Orthorhombic Nb5Ru6 from first principles

This crystal was derived from V5Ru6 (Immm) by replacing V by Nb.

Structure relaxed by r2SCAN in the program VASP. Also run on that structure: SG4 (VASP). Relaxed separately: PBEsol (Quantum ESPRESSO) and the machine-learned potential SevenNet-0.

Computing times, on virtual CPUs of a shared Intel Xeon server
Method | k-points | One run
r2SCAN (VASP) | 8×8×8 | not given
r2SCAN (GPAW) | 8×8×8 | 19 min on 8 CPUs
PBEsol (Quantum ESPRESSO) | 8×8×8 | not given
SG4 (VASP) | 8×8×8 | not given
SevenNet-0 | n/a | under 1 s on 1 CPU
One run is the wall time to compute the 11-atom cell from scratch, at fixed geometry with those k-points, plus any analysis of its bands, orbitals and charges, which differs between methods.

SG4 is a GGA for solids, built on the semiclassical atom's expansion to fourth order. The density of states is a broadened average over interpolated bands, and can be 20% or more from the value at the Fermi level itself.

Orthorhombic, Immm (No. 71), with a = 4.398 Å, b = 6.226 Å, c = 13.153 Å
Nb 2a (0, 0, 0), 4i (0, 0, 0.3396), 4j (1/2, 0, 0.1627)
Ru 4h (0, 0.244, 1/2), 8l (0, 0.252, 0.1680)

Method | Formation energy (eV/atom) | Volume per atom (Å³) | Bulk modulus (GPa) | Density of states within 0.4 eV of E_F (states/eV per atom)
r2SCAN | −0.173 | 16.37 | n/a | 0.54
PBEsol | −0.082 | 16.00 | n/a | 0.60
SevenNet-0 | −0.099 | 16.93 | 189 | n/a
SG4 | n/a | n/a | n/a | 0.61

It has no band gap in r2SCAN, and the states at the Fermi level are mainly Ru d and Nb d.

At 0 K, SevenNet-0 finds no imaginary vibration in a supercell of 44 atoms.